Relaxed structures: PtCu5

Films of PtCu5 were cut with (010) or (100) faces. Each has the bulk's composition, and bare surfaces. Indices refer to the conventional cell of the ordered crystal (C2/m). On the cubic axes of the simpler crystal in which Cu and Pt aren't told apart, (010) is of the type {110} and (100) is of the type {111}. The in-plane lattice was held at the bulk's, and all atoms relaxed.

The (010) surface of PtCu5 (C2/m), 11.8 Å film, relaxed in PBE:
18
Lattice="4.5099 0.0001 0 -1.4652 4.2853 0 0 0 23.551" pbc="T T F"
Cu 2.255 0 6.623
Cu -0.733 2.143 6.619
Pt 0 0 7.787
Cu 1.522 2.143 7.809
Cu 2.255 0 9.186
Cu -0.733 2.143 9.156
Cu 0 0 10.448
Cu 1.522 2.143 10.429
Cu 2.255 0 11.775
Pt -0.733 2.143 11.775
Cu 0 0 13.103
Cu 1.522 2.143 13.122
Cu 2.255 0 14.365
Cu -0.733 2.143 14.395
Cu 1.522 2.143 15.742
Pt 0 0 15.764
Cu 2.255 0 16.928
Cu -0.733 2.143 16.932

The (100) surface of PtCu5 (C2/m), 12.9 Å film, relaxed in PBE:
36
Lattice="4.5099 0 0 0 7.8753 0 0 0 23.7134" pbc="T T F"
Pt 3.82 0 6.54
Cu 1.557 1.32 6.52
Cu 3.815 2.617 6.523
Cu 3.815 5.258 6.523
Cu 1.557 6.555 6.52
Cu 1.523 3.938 6.556
Cu 3.058 1.312 8.649
Pt 3.082 3.938 8.644
Cu 3.058 6.564 8.649
Cu 0.804 0 8.654
Cu 0.816 2.591 8.65
Cu 0.816 5.284 8.65
Pt 2.315 0 10.793
Cu 0.062 1.34 10.789
Cu 2.32 2.621 10.782
Cu 0.064 3.938 10.786
Cu 2.32 5.254 10.782
Cu 0.062 6.535 10.789
Cu 3.827 0 12.927
Cu 1.571 1.316 12.931
Cu 3.829 2.598 12.925
Pt 1.576 3.938 12.921
Cu 3.829 5.277 12.925
Cu 1.571 6.559 12.931
Pt 0.81 0 15.07
Cu 3.075 1.346 15.063
Cu 0.833 2.626 15.065
Cu 3.087 3.938 15.06
Cu 0.833 5.249 15.065
Cu 3.075 6.529 15.063
Cu 2.368 0 17.157
Cu 0.076 1.32 17.191
Cu 2.334 2.618 17.194
Pt 0.071 3.938 17.174
Cu 2.334 5.257 17.194
Cu 0.076 6.555 17.191
